Relaxed structures: TaNiGa

The outermost plane of Ga on both faces of a (110) film of TaNiGa was replaced by Al, In or Sn. The film has 18 atoms in its cell. They relaxed, at the in-plane lattice that an earlier step gave it.

A (110) film of TaNiGa, about 12 Å thick, relaxed in PBEsol:
18
Lattice="4.0289 0 0 -2.0144 5.0967 0 0 0 23.0734" pbc="T T F"
Ga 2.014 3.147 6.292
Ta 2.014 0.136 6.6
Ni 0 1.77 6.633
Ni 2.014 1.776 8.475
Ga 0 3.175 8.512
Ta 2.014 5.036 8.489
Ta 2.014 0.005 10.525
Ni 0 1.733 10.508
Ga 2.014 3.142 10.552
Ta 0 0.005 12.548
Ga 0 3.142 12.522
Ni 2.014 1.733 12.566
Ni 0 1.776 14.598
Ga 2.014 3.175 14.561
Ta 0 5.036 14.584
Ni 2.014 1.77 16.44
Ta 0 0.136 16.473
Ga 0 3.147 16.781

A (110) film of TaNiGa, about 12 Å thick, with Al for the outermost Ga, relaxed in PBEsol:
18
Lattice="4.0289 0 0 -2.0144 5.0967 0 0 0 23.4899" pbc="T T F"
Al 2.014 3.134 6.543
Ta 2.014 0.156 6.81
Ni 0 1.749 6.829
Ni 2.014 1.783 8.685
Ga 0 3.18 8.698
Ta 2.014 5.037 8.706
Ta 2.014 0.001 10.738
Ni 0 1.739 10.706
Ga 2.014 3.14 10.762
Ga 0 3.14 12.728
Ta 0 0.001 12.752
Ni 2.014 1.739 12.784
Ni 0 1.783 14.805
Ga 2.014 3.18 14.792
Ta 0 5.037 14.783
Ta 0 0.156 16.68
Ni 2.014 1.749 16.66
Al 0 3.134 16.947

A (110) film of TaNiGa, about 12 Å thick, with In for the outermost Ga, relaxed in PBEsol:
18
Lattice="4.0289 0 0 -2.0144 5.0967 0 0 0 23.4899" pbc="T T F"
In 2.014 3.182 6.18
Ta 2.014 0.168 6.828
Ni 0 1.696 6.842
Ni 2.014 1.788 8.694
Ga 0 3.171 8.688
Ta 2.014 5.023 8.721
Ta 2.014 0.009 10.735
Ni 0 1.74 10.703
Ga 2.014 3.142 10.768
Ga 0 3.142 12.721
Ta 0 0.009 12.754
Ni 2.014 1.74 12.787
Ni 0 1.788 14.795
Ga 2.014 3.171 14.802
Ta 0 5.023 14.769
Ni 2.014 1.696 16.647
Ta 0 0.168 16.662
In 0 3.182 17.31

A (110) film of TaNiGa, about 12 Å thick, with Sn for the outermost Ga, relaxed in PBEsol:
18
Lattice="4.0289 0 0 -2.0144 5.0967 0 0 0 23.4899" pbc="T T F"
Sn 2.014 3.146 6.206
Ta 2.014 0.125 6.784
Ni 0 1.72 6.863
Ni 2.014 1.802 8.684
Ga 0 3.185 8.709
Ta 2.014 5.036 8.712
Ta 2.014 0.015 10.739
Ni 0 1.742 10.695
Ga 2.014 3.148 10.767
Ga 0 3.148 12.723
Ta 0 0.015 12.751
Ni 2.014 1.742 12.795
Ni 0 1.802 14.806
Ga 2.014 3.185 14.781
Ta 0 5.036 14.778
Ni 2.014 1.72 16.627
Ta 0 0.125 16.705
Sn 0 3.146 17.284
